Relaxed structures: RuB2

Films of RuB2 with (100) faces were cut to different thicknesses. Each has the bulk's composition, and bare surfaces. The in-plane lattice was held at the bulk's, and all atoms relaxed.

The (100) surface of RuB2 (Pmmn), 14.3 Å film, relaxed in r2SCAN:
30
Lattice="4.6401 0 0 0 4.0383 0 0 0 25.8296" pbc="T T F"
B 1.466 2.489 6.54
B 3.174 2.489 6.54
Ru 2.32 0.524 6.676
Ru 0 3.371 7.774
B 0.897 1.39 7.87
B 3.743 1.39 7.87
B 1.406 2.518 9.31
B 3.234 2.518 9.31
Ru 2.32 0.562 9.405
Ru 0 3.398 10.723
B 0.916 1.44 10.766
B 3.725 1.44 10.766
Ru 2.32 0.608 12.239
B 1.41 2.564 12.19
B 3.23 2.564 12.19
B 0.91 1.474 13.639
B 3.73 1.474 13.639
Ru 0 3.43 13.591
Ru 2.32 0.641 15.107
B 1.404 2.598 15.063
B 3.236 2.598 15.063
Ru 0 3.477 16.425
B 0.914 1.52 16.52
B 3.726 1.52 16.52
B 1.423 2.648 17.96
B 3.217 2.648 17.96
Ru 2.32 0.668 18.056
Ru 0 3.515 19.154
B 0.854 1.55 19.289
B 3.786 1.55 19.289

The (100) surface of RuB2 (Pmmn), 14.3 Å film, relaxed in PBEsol:
30
Lattice="4.6246 0 0 0 4.0238 0 0 0 25.8296" pbc="T T F"
B 1.459 2.459 6.574
B 3.166 2.459 6.574
Ru 2.312 0.49 6.718
Ru 0 3.353 7.81
B 0.896 1.371 7.909
B 3.728 1.371 7.909
B 1.4 2.499 9.33
B 3.225 2.499 9.33
Ru 2.312 0.541 9.432
Ru 0 3.387 10.732
B 0.913 1.429 10.783
B 3.712 1.429 10.783
Ru 2.312 0.596 12.25
B 1.404 2.553 12.193
B 3.221 2.553 12.193
B 0.908 1.471 13.637
B 3.716 1.471 13.637
Ru 0 3.428 13.58
B 1.399 2.595 15.047
B 3.225 2.595 15.047
Ru 2.312 0.637 15.098
Ru 0 3.483 16.398
B 0.912 1.525 16.499
B 3.712 1.525 16.499
B 1.416 2.652 17.921
B 3.209 2.652 17.921
Ru 2.312 0.671 18.02
Ru 0 3.533 19.111
B 0.853 1.565 19.255
B 3.771 1.565 19.255

The (100) surface of RuB2 (Pmmn), 18.5 Å film, relaxed in r2SCAN:
39
Lattice="4.6401 0 0 0 4.0383 0 0 0 30.1061" pbc="T T F"
B 1.466 2.534 6.521
B 3.174 2.534 6.521
Ru 2.32 0.569 6.656
Ru 0 3.415 7.759
B 0.897 1.434 7.851
B 3.743 1.434 7.851
B 1.406 2.56 9.294
B 3.234 2.56 9.294
Ru 2.32 0.603 9.382
B 0.916 1.478 10.748
B 3.724 1.478 10.748
Ru 0 3.435 10.724
Ru 2.32 0.64 12.206
B 1.411 2.596 12.178
B 3.229 2.596 12.178
B 0.911 1.493 13.618
B 3.73 1.493 13.618
Ru 0 3.448 13.613
Ru 2.32 0.647 15.053
B 1.411 2.602 15.053
B 3.229 2.602 15.053
B 0.911 1.493 16.488
B 3.73 1.493 16.488
Ru 0 3.448 16.493
Ru 2.32 0.64 17.9
B 1.411 2.596 17.928
B 3.229 2.596 17.928
B 0.916 1.478 19.358
B 3.724 1.478 19.358
Ru 0 3.435 19.382
Ru 2.32 0.603 20.724
B 1.406 2.56 20.812
B 3.234 2.56 20.812
B 0.897 1.434 22.255
B 3.743 1.434 22.255
Ru 0 3.415 22.347
Ru 2.32 0.569 23.451
B 1.466 2.534 23.585
B 3.174 2.534 23.585

The (100) surface of RuB2 (Pmmn), 18.5 Å film, relaxed in PBEsol:
39
Lattice="4.6246 0 0 0 4.0238 0 0 0 30.1061" pbc="T T F"
B 1.459 2.517 6.568
B 3.166 2.517 6.568
Ru 2.312 0.548 6.709
Ru 0 3.408 7.81
B 0.897 1.427 7.903
B 3.728 1.427 7.903
B 1.4 2.551 9.328
B 3.224 2.551 9.328
Ru 2.312 0.592 9.419
Ru 0 3.433 10.749
B 0.914 1.475 10.776
B 3.711 1.475 10.776
Ru 2.312 0.633 12.225
B 1.405 2.59 12.196
B 3.219 2.59 12.196
B 0.909 1.492 13.628
B 3.716 1.492 13.628
Ru 0 3.448 13.621
Ru 2.312 0.641 15.053
B 1.405 2.598 15.053
B 3.219 2.598 15.053
B 0.909 1.492 16.478
B 3.716 1.492 16.478
Ru 0 3.448 16.485
Ru 2.312 0.633 17.881
B 1.405 2.59 17.911
B 3.219 2.59 17.911
B 0.914 1.475 19.33
B 3.711 1.475 19.33
Ru 0 3.433 19.357
Ru 2.312 0.592 20.687
B 1.4 2.551 20.778
B 3.224 2.551 20.778
B 0.897 1.427 22.204
B 3.728 1.427 22.204
Ru 0 3.408 22.297
Ru 2.312 0.548 23.397
B 1.459 2.517 23.538
B 3.166 2.517 23.538
